Relaxed structures: Zr3V3C

In Zr3V3C, one V atom in 12 (site 2 of 2) was replaced by Sn or Bi. All runs used one cell of 28 atoms, in which the atoms and the lattice relaxed.

Zr3V3C (Fd-3m), relaxed in GAM (VASP):
{"group": "Fd-3m", "origin": 2, "cell": {"a": 12.247}, "sites": [["C", "16d", 0, 0, 0.5], ["V", "16c", 0, 0, 0], ["V", "32e", 0.0482, 0.0482, 0.2018], ["Zr", "48f", 0.0662, 0.375, 0.875]]}

Zr3V3C (Fd-3m), relaxed in r2SCAN+D3(BJ) (our DFT code):
{"group": "Fd-3m", "origin": 2, "cell": {"a": 12.147}, "sites": [["C", "16d", 0, 0, 0.5], ["V", "16c", 0, 0, 0], ["V", "32e", 0.049, 0.049, 0.201], ["Zr", "48f", 0.066, 0.375, 0.875]]}

Sn substituting for V (site 2 of 2) in Zr3V3C (Fd-3m), 1 in 12, relaxed in r2SCAN (our DFT code):
{"group": "R3m", "cell": {"a": 8.684, "c": 21.272}, "sites": [["C", "3a", 0, 0, 0.8745], ["C", "9b", 0.1682, 0.3365, 0.7097], ["Sn", "3a", 0, 0, 0.1675], ["V", "3a", 0, 0, 0.3695], ["V", "3a", 0, 0, 0.581], ["V", "9b", 0.0986, 0.1972, 0.4751], ["V", "9b", 0.1723, 0.3447, 0.2112], ["V", "9b", 0.2078, 0.1039, 0.2749], ["Zr", "9b", 0.0692, 0.5346, 0.7275], ["Zr", "9b", 0.0834, 0.5417, 0.4801], ["Zr", "9b", 0.2052, 0.4105, 0.6038], ["Zr", "9b", 0.2075, 0.415, 0.3535]]}

Sn substituting for V (site 2 of 2) in Zr3V3C (Fd-3m), 1 in 12, relaxed in PBEsol (our DFT code):
{"group": "R3m", "cell": {"a": 8.594, "c": 21.052}, "sites": [["C", "3a", 0, 0, 0.8749], ["C", "9b", 0.1679, 0.3357, 0.7096], ["Sn", "3a", 0, 0, 0.1665], ["V", "3a", 0, 0, 0.3708], ["V", "3a", 0, 0, 0.5815], ["V", "9b", 0.1001, 0.2002, 0.4752], ["V", "9b", 0.1726, 0.3452, 0.2105], ["V", "9b", 0.2073, 0.1036, 0.2749], ["Zr", "9b", 0.0687, 0.5343, 0.7276], ["Zr", "9b", 0.0831, 0.5415, 0.4802], ["Zr", "9b", 0.2051, 0.4102, 0.6038], ["Zr", "9b", 0.2074, 0.4149, 0.3537]]}

Sn substituting for V (site 2 of 2) in Zr3V3C (Fd-3m), 1 in 12, relaxed in GAM (VASP):
{"group": "R3m", "cell": {"a": 8.702, "c": 21.305}, "sites": [["C", "3a", 0, 0, 0.1251], ["C", "9b", 0.003, 0.5015, 0.6238], ["Sn", "3a", 0, 0, 0.8328], ["V", "3a", 0, 0, 0.4196], ["V", "3a", 0, 0, 0.6278], ["V", "9b", 0.0104, 0.5052, 0.1226], ["V", "9b", 0.1042, 0.2085, 0.7247], ["V", "9b", 0.203, 0.1015, 0.5256], ["Zr", "9b", 0.0766, 0.5383, 0.7298], ["Zr", "9b", 0.0801, 0.54, 0.9799], ["Zr", "9b", 0.2013, 0.4026, 0.6053], ["Zr", "9b", 0.2077, 0.4154, 0.8533]]}

Sn substituting for V (site 2 of 2) in Zr3V3C (Fd-3m), 1 in 12, relaxed in r2SCAN+D3(BJ) (our DFT code):
{"group": "R3m", "cell": {"a": 8.637, "c": 21.157}, "sites": [["C", "3a", 0, 0, 0.8747], ["C", "9b", 0.1682, 0.3364, 0.7097], ["Sn", "3a", 0, 0, 0.1673], ["V", "3a", 0, 0, 0.3696], ["V", "3a", 0, 0, 0.5814], ["V", "9b", 0.099, 0.1981, 0.475], ["V", "9b", 0.1724, 0.3448, 0.211], ["V", "9b", 0.2082, 0.1041, 0.2748], ["Zr", "9b", 0.0687, 0.5344, 0.7276], ["Zr", "9b", 0.0831, 0.5416, 0.4802], ["Zr", "9b", 0.2051, 0.4102, 0.6038], ["Zr", "9b", 0.2073, 0.4146, 0.3535]]}

Sn substituting for V (site 2 of 2) in Zr3V3C (Fd-3m), 1 in 12, relaxed in HSE06 (our DFT code):
{"group": "R3m", "cell": {"a": 8.652, "c": 21.254}, "sites": [["C", "3a", 0, 0, 0.8739], ["C", "9b", 0.1682, 0.3364, 0.7099], ["Sn", "3a", 0, 0, 0.1675], ["V", "3a", 0, 0, 0.3666], ["V", "3a", 0, 0, 0.5823], ["V", "9b", 0.095, 0.19, 0.4759], ["V", "9b", 0.172, 0.3441, 0.2134], ["V", "9b", 0.2098, 0.1049, 0.2732], ["Zr", "9b", 0.0718, 0.5359, 0.7267], ["Zr", "9b", 0.0846, 0.5423, 0.4802], ["Zr", "9b", 0.2059, 0.4118, 0.6041], ["Zr", "9b", 0.208, 0.4159, 0.3531]]}

Bi substituting for V (site 2 of 2) in Zr3V3C (Fd-3m), 1 in 12, relaxed in r2SCAN (our DFT code):
{"group": "R3m", "cell": {"a": 8.698, "c": 21.327}, "sites": [["Bi", "3a", 0, 0, 0.167], ["C", "3a", 0, 0, 0.8747], ["C", "9b", 0.1683, 0.3367, 0.7097], ["V", "3a", 0, 0, 0.3691], ["V", "3a", 0, 0, 0.5815], ["V", "9b", 0.0987, 0.1974, 0.4749], ["V", "9b", 0.1743, 0.3486, 0.2111], ["V", "9b", 0.2087, 0.1044, 0.2759], ["Zr", "9b", 0.066, 0.533, 0.727], ["Zr", "9b", 0.0858, 0.5429, 0.4799], ["Zr", "9b", 0.2049, 0.4098, 0.6038], ["Zr", "9b", 0.2078, 0.4155, 0.3536]]}

Bi substituting for V (site 2 of 2) in Zr3V3C (Fd-3m), 1 in 12, relaxed in PBEsol (our DFT code):
{"group": "R3m", "cell": {"a": 8.608, "c": 21.108}, "sites": [["Bi", "3a", 0, 0, 0.1659], ["C", "3a", 0, 0, 0.875], ["C", "9b", 0.1679, 0.3359, 0.7096], ["V", "3a", 0, 0, 0.3703], ["V", "3a", 0, 0, 0.5819], ["V", "9b", 0.1001, 0.2002, 0.475], ["V", "9b", 0.1744, 0.3487, 0.2105], ["V", "9b", 0.2082, 0.1041, 0.2759], ["Zr", "9b", 0.0656, 0.5328, 0.7271], ["Zr", "9b", 0.0855, 0.5427, 0.48], ["Zr", "9b", 0.2049, 0.4097, 0.6038], ["Zr", "9b", 0.2077, 0.4154, 0.3538]]}

Bi substituting for V (site 2 of 2) in Zr3V3C (Fd-3m), 1 in 12, relaxed in GAM (VASP):
{"group": "R3m", "cell": {"a": 8.721, "c": 21.352}, "sites": [["Bi", "3a", 0, 0, 0.8337], ["C", "3a", 0, 0, 0.1249], ["C", "9b", 0.0034, 0.5017, 0.6236], ["V", "3a", 0, 0, 0.4192], ["V", "3a", 0, 0, 0.628], ["V", "9b", 0.0138, 0.5069, 0.1224], ["V", "9b", 0.1046, 0.2092, 0.7239], ["V", "9b", 0.2029, 0.1014, 0.5258], ["Zr", "9b", 0.076, 0.538, 0.7298], ["Zr", "9b", 0.0804, 0.5402, 0.9799], ["Zr", "9b", 0.1994, 0.3989, 0.6059], ["Zr", "9b", 0.2093, 0.4185, 0.8535]]}

Bi substituting for V (site 2 of 2) in Zr3V3C (Fd-3m), 1 in 12, relaxed in r2SCAN+D3(BJ) (our DFT code):
{"group": "R3m", "cell": {"a": 8.651, "c": 21.208}, "sites": [["Bi", "3a", 0, 0, 0.1667], ["C", "3a", 0, 0, 0.8748], ["C", "9b", 0.1683, 0.3366, 0.7098], ["V", "3a", 0, 0, 0.3692], ["V", "3a", 0, 0, 0.5818], ["V", "9b", 0.0992, 0.1983, 0.4748], ["V", "9b", 0.1743, 0.3487, 0.2109], ["V", "9b", 0.2091, 0.1045, 0.2758], ["Zr", "9b", 0.0656, 0.5328, 0.7271], ["Zr", "9b", 0.0856, 0.5428, 0.48], ["Zr", "9b", 0.2048, 0.4096, 0.6038], ["Zr", "9b", 0.2076, 0.4152, 0.3537]]}

Bi substituting for V (site 2 of 2) in Zr3V3C (Fd-3m), 1 in 12, relaxed in HSE06 (our DFT code):
{"group": "R3m", "cell": {"a": 8.658, "c": 21.328}, "sites": [["Bi", "3a", 0, 0, 0.1673], ["C", "3a", 0, 0, 0.874], ["C", "9b", 0.1681, 0.3361, 0.71], ["V", "3a", 0, 0, 0.3669], ["V", "3a", 0, 0, 0.5826], ["V", "9b", 0.0948, 0.1897, 0.4756], ["V", "9b", 0.174, 0.3481, 0.2132], ["V", "9b", 0.2102, 0.1051, 0.2748], ["Zr", "9b", 0.0688, 0.5344, 0.7262], ["Zr", "9b", 0.0867, 0.5433, 0.4797], ["Zr", "9b", 0.2056, 0.4112, 0.6039], ["Zr", "9b", 0.2082, 0.4164, 0.3531]]}
